Computed properties of CaGeC2O6 (R-3)

This crystal was modelled from CaSnC2O6 (R-3) by replacing Sn by Ge.

How was it computed?
r2SCAN: meta-GGA DFT (VASP), gave the structure
HSE06: hybrid DFT (VASP), at the r2SCAN geometry
PBEsol: plane-wave DFT (GPAW), relaxed for itself

Computing times, on virtual CPUs of a shared Intel Xeon server
Method | k-points | One run
r2SCAN (VASP) | 6×6×6 | not given
PBEsol (GPAW) | 6×6×6 | 3.7 min on 2 CPUs
PBE0-1/3 (VASP) | 3×3×3 | not given
HSE06 (VASP) | 3×3×3 | not given
HSE06+BSE (VASP) | 6×6×6 | not given
One run is the wall time to compute the 10-atom cell from scratch, at fixed geometry with those k-points, plus any analysis of its bands, orbitals and charges, which differs between methods. The time of a method with +BSE in its name includes its semilocal bands and screening, but not the run whose gap it borrows.

A machine-learned potential finds that this structure, once disturbed, distorts and gains at least 30 meV per atom. The formation energy's elemental references include diamond-cubic C. Optical values are for the mean permittivity over polarisations, from direct transitions, broadened by 0.1 eV or more, and lack excitons, local fields and phonons. They have a k-mesh of their own (8×8×8), which can leave them a few per cent off. For HSE06 they come from the transitions of r2SCAN, all moved by the difference between the direct gaps, which can jump by a few tenths of an eV where that gap changes its k-point or its bands. The onset of absorption is not the band gap. In tests on known crystals, it was typically 23% too low in PBEsol and 8% too low in r2SCAN, but 9% too high with the hybrid HSE06.

Where are the atoms?
The crystal is trigonal (R-3). Its primitive cell in fractional coordinates:
a, b, c = 4.998, 4.998, 6.323 Å; α, β, γ = 90°, 113.28°, 120°
C 0.502 0.751 0.253
C 0.498 0.249 0.747
O 0.2402 0.2493 0.7482
O 0.7598 0.7507 0.2518
O 0.7573 0.508 0.7482
O 0.2427 0.492 0.2518
O 0.4989 0.9909 0.7482
O 0.5011 0.0091 0.2518
Ca 0 0 0
Ge 0 0.5 0.5

What does the calculation predict?
Property | r2SCAN | HSE06 | PBEsol
Band gap (eV) | 3.93 | 4.91 | 3.45
Formation energy (eV/atom) | −1.818 | n/a | −1.783
Volume per atom (Å³) | 12.17 | n/a | 12.01
Onset of strong absorption (10 per μm), in eV | 4.04 | 4.97 | 3.59

In r2SCAN the gap is indirect; the valence edge is mainly O p and Ge s; the conduction edge is mainly Ge p and C p. PBE0-1/3 typically makes a semiconductor's gap 1.1 eV too wide. The hybrid PBE0-1/3 in the program VASP disagrees on the band gap, giving 6.38 eV. Excitons were added by the Bethe-Salpeter equation (HSE06+BSE, in VASP), on PBEsol bands moved rigidly to the gap of HSE06. In tests, such excitons' binding energies lay up to 35% above those of published calculations. The ions are held still. In a polar crystal their screening weakens the real binding, at times severalfold if it is well under 1 eV. The equation's k-mesh and limited bands can put its refractive index 5% off, or 10% near the absorption edge. HSE06's gap is often 1 to 3 eV too narrow in a wide-gap crystal, and about 1 eV in a thin film, which puts the excitons too low by as much, and an index up to 15% too high. In HSE06+BSE, the lowest direct exciton's binding energy is 0.99 eV, the lowest bright exciton's energy is 4.13 eV, the onset of strong absorption is 3.91 eV and the mean refractive index at 589 nm is 2.08. The binding energy counts from the smallest direct gap, and that exciton is dark or weak.

What is known of its stability?
At 0 K, the machine-learned potential MACE-MPA-0 finds it unstable, with imaginary vibration at the zone centre (down to 110i cm⁻¹).